Relaxed structures: BaRuSbO6

One point defect at a time was put into BaRuSbO6: Ba interstitial; H interstitial. The perfect cell has 27 atoms. Its lattice was held, and the atoms relaxed.

A neutral Ba interstitial in BaRuSbO6 (P312), 27-atom cell, spin-polarized, relaxed in r2SCAN (VASP):
{"group": "R32", "cell": {"a": 9.139, "c": 17.327}, "sites": [["Ba", "3b", 0, 0, 0.5], ["Ba", "9e", 0, 0.6159, 0.5], ["O", "18f", 0.0637, 0.1948, 0.9342], ["O", "18f", 0.0692, 0.2118, 0.2591], ["O", "18f", 0.0969, 0.2087, 0.6138], ["Ru", "3a", 0, 0, 0], ["Ru", "6c", 0, 0, 0.3193], ["Sb", "9d", 0, 0.333, 0]]}

A neutral Ba interstitial in BaRuSbO6 (P312), 27-atom cell, spin-polarized, relaxed in PBEsol (VASP) (doubtful):
{"group": "R32", "cell": {"a": 9.141, "c": 17.126}, "sites": [["Ba", "3a", 0, 0, 0], ["Ba", "9d", 0, 0.6071, 0], ["O", "18f", 0.0425, 0.1836, 0.4305], ["O", "18f", 0.0692, 0.2113, 0.7561], ["O", "18f", 0.101, 0.2058, 0.1161], ["Ru", "3b", 0, 0, 0.5], ["Ru", "6c", 0, 0, 0.1833], ["Sb", "9e", 0, 0.3352, 0.5]]}

A neutral H interstitial in BaRuSbO6 (P312), 27-atom cell, spin-polarized, relaxed in r2SCAN (VASP):
28
Lattice="5.2765 0 5.7757 -2.6383 4.5696 5.7757 -2.6383 -4.5696 5.7757" pbc="T T T"
O -0.984 1.84 4.031
O -1.001 -1.724 4.081
O 2.006 -0.027 4.072
Ba -2.616 -4.533 5.81
Ba -0.115 0.218 5.771
H 1.31 -2.165 6.717
O 0.996 -1.688 7.504
O -1.63 -2.813 7.622
O -2.001 0.005 7.588
O 3.327 0.009 7.631
O 1.02 1.799 7.59
O -1.562 2.841 7.59
Ru -2.618 -1.478 8.692
Ru 2.728 -1.487 8.74
Sb -2.605 1.552 8.713
Sb 2.659 1.556 8.704
Ru 0.026 3.065 8.712
Sb -0.024 -3.07 8.754
O 1.626 -2.747 9.788
O -0.993 -1.694 9.795
O -3.223 -0.001 9.811
O 2.07 0.062 9.842
O -0.95 1.782 9.834
O 1.646 2.893 9.79
Ba 0.126 -0.082 11.57
O 1.065 -1.726 13.36
O -1.977 0.037 13.389
O 1.016 1.795 13.379

A neutral H interstitial in BaRuSbO6 (P312), 27-atom cell, spin-polarized, relaxed in PBEsol (VASP):
28
Lattice="5.2777 0 5.7086 -2.6388 4.5706 5.7086 -2.6388 -4.5706 5.7086" pbc="T T T"
O -1.024 -1.703 4.048
O 2.006 -0.032 4.05
O -0.974 1.832 3.993
Ba -2.61 -4.539 5.743
Ba -0.108 0.227 5.711
H 1.346 -2.157 6.597
O 1.026 -1.677 7.395
O -1.635 -2.806 7.505
O -2.004 -0.004 7.48
O 3.332 -0.009 7.525
O 1.001 1.803 7.494
O -1.556 2.853 7.499
Sb -0.024 -3.073 8.647
Ru -2.617 -1.479 8.585
Ru 2.724 -1.485 8.637
Sb -2.603 1.55 8.621
Sb 2.658 1.561 8.599
Ru 0.023 3.066 8.627
O 1.641 -2.741 9.688
O -0.999 -1.683 9.69
O -3.228 -0.017 9.715
O 2.046 0.031 9.72
O 1.641 2.891 9.706
O -0.948 1.801 9.764
Ba 0.11 -0.089 11.439
O 1.075 -1.72 13.181
O -1.967 0.018 13.225
O 0.991 1.801 13.218
